Relaxed structures: CeAl

The outermost plane of Ce on both faces of a (110) film of CeAl was replaced by Y, La or Sm. The film has 12 atoms in its cell. They relaxed, at the in-plane lattice that an earlier step gave it.

A (110) film of CeAl, about 9 Å thick, spin-polarized, relaxed in PBEsol (VASP):
12
Lattice="5.212 0 0 0 5.9327 0 0 0 20.1632" pbc="T T F"
Ce 1.303 1.642 6.54
Al 0.007 4.545 7.264
Al 2.599 4.545 7.264
Ce 3.909 1.576 7.836
Al 1.303 0.144 9.178
Ce 1.303 3.098 9.95
Ce 3.909 4.508 10.213
Al 3.909 1.529 10.985
Ce 1.303 0.097 12.327
Al 2.613 3.061 12.899
Al 5.205 3.061 12.899
Ce 3.909 0.032 13.623

A (110) film of CeAl, about 9 Å thick, spin-polarized, relaxed in rVV10 (our DFT code):
12
Lattice="5.212 0 0 0 5.9327 0 0 0 20.1632" pbc="T T F"
Ce 1.303 1.564 6.333
Al 0.004 4.465 7.179
Al 2.602 4.465 7.179
Ce 3.909 1.509 7.834
Al 1.303 0.076 9.073
Ce 1.303 3.026 9.96
Ce 3.909 4.58 10.203
Al 3.909 1.597 11.09
Ce 1.303 0.164 12.329
Al 2.61 3.141 12.984
Al 5.208 3.141 12.984
Ce 3.909 0.109 13.83

A (110) film of CeAl, about 9 Å thick, with Y for the outermost Ce, spin-polarized, relaxed in PBEsol (VASP):
12
Lattice="5.212 0 0 0 5.9327 0 0 0 20.0939" pbc="T T F"
Y 1.303 1.607 6.416
Al 2.608 4.486 7.184
Al 5.21 4.486 7.184
Ce 3.909 1.552 8.013
Al 1.303 0.091 9.027
Ce 1.303 3.084 9.932
Ce 3.909 4.522 10.162
Al 3.909 1.582 11.067
Ce 1.303 0.121 12.081
Al 0.002 3.12 12.91
Al 2.604 3.12 12.91
Y 3.909 0.066 13.678

A (110) film of CeAl, about 9 Å thick, with Y for the outermost Ce, spin-polarized, relaxed in rVV10 (our DFT code):
12
Lattice="5.212 0 0 0 5.9327 0 0 0 20.0939" pbc="T T F"
Y 1.303 1.548 6.262
Al 2.61 4.443 7.082
Al 5.208 4.443 7.082
Ce 3.909 1.535 8.039
Al 1.303 0.033 8.929
Ce 1.303 3.017 9.94
Ce 3.909 4.588 10.153
Al 3.909 1.64 11.164
Ce 1.303 0.138 12.055
Al 0.004 3.163 13.011
Al 2.602 3.163 13.011
Y 3.909 0.125 13.831

A (110) film of CeAl, about 9 Å thick, with Y for the outermost Ce, spin-polarized, relaxed in r2SCAN (our DFT code) (doubtful):
12
Lattice="5.212 0 0 0 5.9327 0 0 0 20.0939" pbc="T T F"
Y 1.303 1.539 6.255
Al 0.002 4.444 7.1
Al 2.604 4.444 7.1
Ce 3.909 1.499 7.946
Al 1.303 0.049 8.943
Ce 1.303 3.052 9.935
Ce 3.909 4.554 10.158
Al 3.909 1.624 11.15
Ce 1.303 0.174 12.148
Al 2.608 3.162 12.994
Al 5.21 3.162 12.994
Y 3.909 0.134 13.839

A (110) film of CeAl, about 9 Å thick, with La for the outermost Ce, spin-polarized, relaxed in PBEsol (VASP):
12
Lattice="5.212 0 0 0 5.9327 0 0 0 20.0939" pbc="T T F"
La 1.303 1.595 6.317
Al 0.002 4.485 7.228
Al 2.604 4.485 7.228
Ce 3.909 1.529 7.876
Al 1.303 0.109 9.088
Ce 1.303 3.087 9.934
Ce 3.909 4.519 10.159
Al 3.909 1.564 11.006
Ce 1.303 0.144 12.218
Al 2.608 3.121 12.866
Al 5.21 3.121 12.866
La 3.909 0.079 13.777

A (110) film of CeAl, about 9 Å thick, with La for the outermost Ce, spin-polarized, relaxed in rVV10 (our DFT code):
12
Lattice="5.212 0 0 0 5.9327 0 0 0 20.0939" pbc="T T F"
La 1.303 1.537 6.133
Al 2.607 4.432 7.139
Al 5.211 4.432 7.139
Ce 3.909 1.485 7.88
Al 1.303 0.05 8.988
Ce 1.303 3.014 9.932
Ce 3.909 4.591 10.161
Al 3.909 1.623 11.106
Ce 1.303 0.188 12.214
Al 0.001 3.174 12.955
Al 2.605 3.174 12.955
La 3.909 0.136 13.961
